Relaxed structures: RhNi4CuAl6

One point defect at a time was put into RhNi4CuAl6: Ni-on-Al antisite (next to 6 Al, 6 Ni and 2 Rh); H interstitial. The perfect cell has 24 atoms. Its lattice was held, and the atoms relaxed.

RhNi4CuAl6 (Amm2), relaxed in r2SCAN+rVV10:
{"group": "Amm2", "cell": {"a": 2.872, "b": 5.829, "c": 17.373}, "sites": [["Al", "4d", 0, 0.2362, 0.7501], ["Al", "4d", 0, 0.2437, 0.581], ["Al", "4d", 0, 0.2438, 0.9189], ["Cu", "2b", 0.5, 0, 0.3333], ["Ni", "2b", 0.5, 0, 0.0015], ["Ni", "2b", 0.5, 0, 0.4982], ["Ni", "2b", 0.5, 0, 0.6643], ["Ni", "2b", 0.5, 0, 0.8356], ["Rh", "2b", 0.5, 0, 0.1673]]}

A neutral Ni-on-Al antisite (next to 6 Al, 6 Ni and 2 Rh) in RhNi4CuAl6 (Amm2), 24-atom cell, relaxed in r2SCAN:
24
Lattice="-5.7576 0 0 0 -5.8416 0 2.8788 2.9208 8.7048" pbc="T T T"
Ni -2.892 -0.021 0.039
Ni 0.013 -0.021 0.039
Ni -4.318 -4.272 1.332
Al -1.439 -4.35 1.406
Al -4.318 -1.553 1.413
Al -1.439 -1.493 1.426
Ni -2.88 -2.942 2.876
Ni 0.001 -2.942 2.876
Rh -2.893 0.002 2.898
Rh 0.015 0.002 2.898
Al -4.318 -4.307 4.341
Al -1.439 -1.532 4.323
Al -1.439 -4.314 4.357
Al 1.439 -1.536 4.352
Ni -2.867 -2.901 5.846
Ni -0.012 -2.901 5.846
Cu -2.869 -0.017 5.816
Cu -0.01 -0.017 5.816
Al 1.439 -1.509 7.297
Al -1.439 1.499 7.288
Al 1.439 1.515 7.292
Al -1.439 -1.488 7.374
Ni 0.044 0.025 8.653
Ni 2.835 0.025 8.653

A neutral Ni-on-Al antisite (next to 6 Al, 6 Ni and 2 Rh) in RhNi4CuAl6 (Amm2), 24-atom cell, relaxed in PBEsol:
24
Lattice="-5.7548 0 0 0 -5.8374 0 2.8774 2.9187 8.6939" pbc="T T T"
Ni -2.892 -0.025 0.043
Ni 0.014 -0.025 0.043
Ni -4.316 -4.266 1.329
Al -1.439 -4.346 1.404
Al -4.316 -1.558 1.412
Al -1.439 -1.492 1.428
Ni -2.878 -2.943 2.874
Ni 0 -2.943 2.874
Rh -2.894 0.005 2.892
Rh 0.017 0.005 2.892
Al -4.316 -4.304 4.334
Al -4.316 -1.533 4.344
Al -1.439 -1.529 4.314
Al -1.439 -4.313 4.352
Ni -2.863 -2.894 5.839
Ni -0.014 -2.894 5.839
Cu -2.866 -0.021 5.808
Cu -0.012 -0.021 5.808
Al 1.439 -1.509 7.289
Al -1.439 1.497 7.277
Al 1.439 1.517 7.279
Al -1.439 -1.486 7.377
Ni 0.049 0.028 8.639
Ni 2.828 0.028 8.639

A neutral Ni-on-Al antisite (next to 6 Al, 6 Ni and 2 Rh) in RhNi4CuAl6 (Amm2), 24-atom cell, relaxed in r2SCAN+rVV10:
24
Lattice="-5.7446 0 0 0 -5.8285 0 2.8723 2.9143 8.6867" pbc="T T T"
Ni -5.731 -0.02 0.039
Ni -2.886 -0.02 0.039
Ni -4.308 -4.263 1.331
Al -1.436 -4.339 1.403
Al -4.308 -1.55 1.409
Al -1.436 -1.49 1.423
Ni -2.875 -2.936 2.87
Ni 0.002 -2.936 2.87
Rh -2.887 0.003 2.89
Rh 0.015 0.003 2.89
Al -4.308 -4.298 4.334
Al -1.436 -4.305 4.349
Al -1.436 -1.528 4.315
Al 1.436 -1.532 4.344
Ni -2.861 -2.895 5.834
Ni -0.012 -2.895 5.834
Cu -2.863 -0.017 5.803
Cu -0.009 -0.017 5.803
Al 1.436 -1.504 7.282
Al -1.436 1.494 7.272
Al 1.436 1.511 7.277
Al -1.436 -1.484 7.357
Ni 0.043 0.024 8.636
Ni 2.83 0.024 8.636

A neutral H interstitial in RhNi4CuAl6 (Amm2), 24-atom cell, relaxed in r2SCAN:
25
Lattice="-5.7576 0 0 0 -5.8416 0 2.8788 2.9208 8.7048" pbc="T T T"
Ni -2.879 0 0.068
Al -4.323 -4.336 1.367
Al -1.435 -4.336 1.367
Al -4.323 -1.506 1.367
Al -1.435 -1.506 1.367
Ni -2.879 -2.921 2.807
Ni 0 -2.921 2.821
Rh -2.879 0 2.859
Rh 0 0 2.856
Al -4.307 -4.31 4.283
Al -1.45 -4.31 4.283
Al -4.307 -1.531 4.283
Al -1.45 -1.531 4.283
Ni 0 -2.921 5.646
Cu -2.879 0 5.711
Ni -2.879 -2.921 5.8
Cu 0 0 5.754
H 0 -2.921 7.212
Al -1.47 -1.465 7.237
Al 1.47 -1.465 7.237
Al -1.47 1.465 7.237
Al 1.47 1.465 7.237
Ni 0 0 8.598
Ni -2.879 -2.921 8.666
Ni -2.879 0 8.658

A neutral H interstitial in RhNi4CuAl6 (Amm2), 24-atom cell, relaxed in PBEsol:
25
Lattice="-5.7548 0 0 0 -5.8374 0 2.8774 2.9187 8.6939" pbc="T T T"
Ni -2.877 0 0.077
Al -4.322 -4.332 1.367
Al -1.433 -4.332 1.367
Al -4.322 -1.505 1.367
Al -1.433 -1.505 1.367
Ni -2.877 -2.919 2.802
Ni 0 -2.919 2.819
Rh -2.877 0 2.856
Rh 0 0 2.854
Al -4.304 -4.308 4.277
Al -1.451 -4.308 4.277
Al -4.304 -1.529 4.277
Al -1.451 -1.529 4.277
Ni 0 -2.919 5.63
Cu -2.877 0 5.702
Cu 0 0 5.745
Ni -2.877 -2.919 5.794
H 0 -2.919 7.202
Al -1.468 -1.465 7.228
Al 1.468 -1.465 7.228
Al -1.468 1.465 7.228
Al 1.468 1.465 7.228
Ni -2.877 0 8.646
Ni 0 0 8.585
Ni -2.877 -2.919 8.656

A neutral H interstitial in RhNi4CuAl6 (Amm2), 24-atom cell, relaxed in r2SCAN+rVV10:
25
Lattice="-5.7446 0 0 0 -5.8285 0 2.8723 2.9143 8.6867" pbc="T T T"
Ni -2.872 0 0.069
Al -4.314 -4.325 1.364
Al -1.431 -4.325 1.364
Al -4.314 -1.503 1.364
Al -1.431 -1.503 1.364
Ni -2.872 -2.914 2.802
Ni 0 -2.914 2.816
Rh 0 0 2.85
Rh -2.872 0 2.852
Al -4.298 -4.301 4.276
Al -1.447 -4.301 4.276
Al -4.298 -1.527 4.276
Al -1.447 -1.527 4.276
Ni 0 -2.914 5.633
Cu -2.872 0 5.699
Cu 0 0 5.741
Ni -2.872 -2.914 5.788
H 0 -2.914 7.197
Al -1.466 -1.462 7.221
Al 1.466 -1.462 7.221
Al -1.466 1.462 7.221
Al 1.466 1.462 7.221
Ni -2.872 -2.914 8.648
Ni -2.872 0 8.638
Ni 0 0 8.58
